Relaxed structures: CrMn5Fe2

One point defect at a time was put into CrMn5Fe2: Cr vacancy; Fe-on-Mn antisite (next to 4 Fe and 8 Mn); Fe-on-Mn antisite (next to 2 Cr, 4 Fe and 6 Mn). The perfect cell has 32 atoms. Its lattice was held, and the atoms relaxed.

CrMn5Fe2 (I4/mmm), spin-polarized, relaxed in PBEsol (doubtful):
{"group": "I4/mmm", "cell": {"a": 5.331, "c": 6.095}, "sites": [["Cr", "2a", 0, 0, 0], ["Fe", "4c", 0, 0.5, 0], ["Mn", "2b", 0, 0, 0.5], ["Mn", "8f", 0.25, 0.25, 0.25]]}

A neutral Cr vacancy in CrMn5Fe2 (I4/mmm), 32-atom cell, spin-polarized, relaxed in PBEsol (doubtful):
{"group": "I4/mmm", "cell": {"a": 7.539, "c": 12.19}, "sites": [["Cr", "2b", 0, 0, 0.5], ["Cr", "4d", 0, 0.5, 0.25], ["Fe", "8f", 0.25, 0.25, 0.25], ["Fe", "8h", 0.2493, 0.2493, 0], ["Mn", "4c", 0, 0.5, 0], ["Mn", "4e", 0, 0, 0.2487], ["Mn", "16n", 0, 0.2437, 0.1215], ["Mn", "16n", 0, 0.2499, 0.3744]]}

A neutral Fe-on-Mn antisite (next to 4 Fe and 8 Mn) in CrMn5Fe2 (I4/mmm), 32-atom cell, spin-polarized, relaxed in PBEsol (doubtful):
{"group": "I4/mmm", "cell": {"a": 7.539, "c": 12.19}, "sites": [["Cr", "4c", 0, 0.5, 0], ["Cr", "4e", 0, 0, 0.2447], ["Fe", "2a", 0, 0, 0], ["Fe", "8f", 0.25, 0.25, 0.25], ["Fe", "8h", 0.2468, 0.2468, 0.5], ["Mn", "2b", 0, 0, 0.5], ["Mn", "4d", 0, 0.5, 0.25], ["Mn", "16n", 0, 0.2474, 0.3731], ["Mn", "16n", 0, 0.2525, 0.1233]]}

A neutral Fe-on-Mn antisite (next to 2 Cr, 4 Fe and 6 Mn) in CrMn5Fe2 (I4/mmm), 32-atom cell, spin-polarized, relaxed in PBEsol (doubtful):
{"group": "C2/m", "cell": {"a": 14.332, "b": 7.539, "c": 7.539, "beta": 121.73}, "sites": [["Cr", "4i", 0.1237, 0, 0.3736], ["Cr", "4i", 0.1276, 0.5, 0.8787], ["Fe", "2d", 0, 0.5, 0.5], ["Fe", "8j", 0.125, 0.2508, 0.1254], ["Fe", "8j", 0.1251, 0.2516, 0.6245], ["Mn", "2a", 0, 0, 0], ["Mn", "2b", 0, 0.5, 0], ["Mn", "2c", 0, 0, 0.5], ["Mn", "4e", 0.25, 0.25, 0], ["Mn", "4f", 0.25, 0.25, 0.5], ["Mn", "4i", 0.1227, 0, 0.8736], ["Mn", "4i", 0.1282, 0.5, 0.3764], ["Mn", "4i", 0.2483, 0, 0.7492], ["Mn", "4i", 0.2486, 0, 0.2479], ["Mn", "8j", 0.0006, 0.2553, 0.7492]]}
